Relaxed structures: Sr2AgCu3Sb4

One point defect at a time was put into Sr2AgCu3Sb4: Cu vacancy (4-fold site); Cu vacancy (5-fold site); Sb vacancy (site 1 of 3). The perfect cell has 30 atoms. Its lattice was held, and the atoms relaxed.

A neutral Cu vacancy (4-fold site) in Sr2AgCu3Sb4 (P-4m2), 30-atom cell, relaxed in r2SCAN:
{"group": "C222", "cell": {"a": 6.521, "b": 19.562, "c": 10.968}, "sites": [["Ag", "2b", 0, 0.5, 0], ["Ag", "4g", 0, 0.1656, 0], ["Cu", "4g", 0, 0.3303, 0], ["Cu", "4k", 0.25, 0.25, 0.3718], ["Cu", "8l", 0.2458, 0.4157, 0.6281], ["Sb", "2c", 0, 0.5, 0.5], ["Sb", "2d", 0, 0, 0.5], ["Sb", "4h", 0, 0.166, 0.5], ["Sb", "4h", 0, 0.3325, 0.5], ["Sb", "4k", 0.25, 0.25, 0.1385], ["Sb", "8l", 0.2396, 0.4134, 0.8614], ["Sr", "4k", 0.25, 0.25, 0.7562], ["Sr", "8l", 0.244, 0.0818, 0.2367]]}

A neutral Cu vacancy (4-fold site) in Sr2AgCu3Sb4 (P-4m2), 30-atom cell, relaxed in PBEsol:
{"group": "C222", "cell": {"a": 6.458, "b": 19.373, "c": 10.828}, "sites": [["Ag", "2b", 0, 0.5, 0], ["Ag", "4g", 0, 0.1661, 0], ["Cu", "4g", 0, 0.3305, 0], ["Cu", "4k", 0.25, 0.25, 0.3717], ["Cu", "8l", 0.2469, 0.416, 0.6291], ["Sb", "2c", 0, 0.5, 0.5], ["Sb", "2d", 0, 0, 0.5], ["Sb", "4h", 0, 0.1661, 0.5], ["Sb", "4h", 0, 0.3328, 0.5], ["Sb", "4k", 0.25, 0.25, 0.1379], ["Sb", "8l", 0.2417, 0.414, 0.8632], ["Sr", "4k", 0.25, 0.25, 0.7564], ["Sr", "8l", 0.2457, 0.0822, 0.2379]]}

A neutral Cu vacancy (5-fold site) in Sr2AgCu3Sb4 (P-4m2), 30-atom cell, relaxed in r2SCAN:
29
Lattice="-4.6107 -4.6107 0 -9.2214 4.6107 0 0 0 -10.968" pbc="T T T"
Cu -4.611 0 -10.957
Sb -11.527 0 -9.474
Sb -6.907 -0.003 -9.436
Sb -2.314 0.003 -9.436
Sr -9.24 -2.286 -8.3
Sr -4.592 -2.325 -8.3
Sr -9.221 2.305 -8.293
Cu -11.527 0 -6.907
Cu -6.923 0.009 -6.871
Cu -2.298 -0.009 -6.871
Sb -6.916 -2.305 -5.489
Sb -13.805 -0.007 -5.463
Sb -9.248 0.007 -5.463
Sb -4.611 0 -5.49
Sb -11.516 2.278 -5.462
Sb -6.927 2.332 -5.462
Cu -4.611 -2.301 -4.07
Cu -4.61 2.301 -4.07
Sr -11.527 0 -2.662
Sr -6.912 -0.01 -2.666
Sr -2.309 0.01 -2.666
Sb -9.221 2.305 -1.684
Sb -4.584 -2.318 -1.486
Sb -4.637 2.318 -1.486
Ag -6.916 -2.305 0
Cu -9.203 0.13 -0.012
Ag -11.409 2.326 -0.01
Ag -7.033 2.285 -0.01
Cu -9.24 4.48 -0.012

A neutral Cu vacancy (5-fold site) in Sr2AgCu3Sb4 (P-4m2), 30-atom cell, relaxed in PBEsol:
29
Lattice="-4.5664 -4.5664 0 -9.1326 4.5662 0 0 0 -10.8278" pbc="T T T"
Ag -6.849 -2.283 -10.82
Cu -4.566 0 -10.806
Sb -11.416 0 -9.378
Sb -6.845 0.005 -9.328
Sb -2.287 -0.005 -9.328
Sr -9.154 -2.262 -8.197
Sr -4.545 -2.304 -8.197
Sr -9.133 2.283 -8.172
Cu -11.416 0 -6.826
Cu -6.862 0.013 -6.785
Cu -2.27 -0.013 -6.785
Sb -6.849 -2.283 -5.415
Sb -9.157 0.021 -5.374
Sb -4.566 0 -5.415
Sb -11.391 2.259 -5.373
Sb -6.874 2.307 -5.373
Sb -9.108 4.545 -5.374
Cu -4.565 -2.28 -3.996
Cu -4.568 2.28 -3.996
Sr -11.416 0 -2.624
Sr -6.825 -0.032 -2.618
Sr -2.308 0.032 -2.618
Sb -9.133 2.283 -1.776
Sb -9.178 -2.256 -1.431
Sb -4.521 -2.31 -1.431
Cu -9.116 0.162 -0.034
Ag -11.234 2.303 -0.029
Ag -7.031 2.263 -0.029
Cu -9.149 4.404 -0.034

A neutral Sb vacancy (site 1 of 3) in Sr2AgCu3Sb4 (P-4m2), 30-atom cell, relaxed in r2SCAN:
{"group": "C222", "cell": {"a": 6.521, "b": 19.562, "c": 10.968}, "sites": [["Ag", "2a", 0, 0, 0], ["Ag", "4g", 0, 0.3331, 0], ["Cu", "2b", 0, 0.5, 0], ["Cu", "4g", 0, 0.1667, 0], ["Cu", "4k", 0.25, 0.25, 0.6231], ["Cu", "8l", 0.23, 0.414, 0.3719], ["Sb", "2c", 0, 0.5, 0.5], ["Sb", "4h", 0, 0.1584, 0.5], ["Sb", "4h", 0, 0.332, 0.5], ["Sb", "4k", 0.25, 0.25, 0.8592], ["Sb", "8l", 0.2492, 0.0827, 0.1404], ["Sr", "4k", 0.25, 0.25, 0.2471], ["Sr", "8l", 0.2492, 0.4161, 0.7529]]}

A neutral Sb vacancy (site 1 of 3) in Sr2AgCu3Sb4 (P-4m2), 30-atom cell, relaxed in PBEsol:
{"group": "C222", "cell": {"a": 6.458, "b": 19.373, "c": 10.828}, "sites": [["Ag", "2a", 0, 0, 0], ["Ag", "4g", 0, 0.3331, 0], ["Cu", "2b", 0, 0.5, 0], ["Cu", "4g", 0, 0.1667, 0], ["Cu", "4k", 0.25, 0.25, 0.6237], ["Cu", "8l", 0.2328, 0.4148, 0.372], ["Sb", "2c", 0, 0.5, 0.5], ["Sb", "4h", 0, 0.1586, 0.5], ["Sb", "4h", 0, 0.3321, 0.5], ["Sb", "4k", 0.25, 0.25, 0.8601], ["Sb", "8l", 0.2491, 0.0828, 0.1394], ["Sr", "4k", 0.25, 0.25, 0.2472], ["Sr", "8l", 0.249, 0.4161, 0.7533]]}
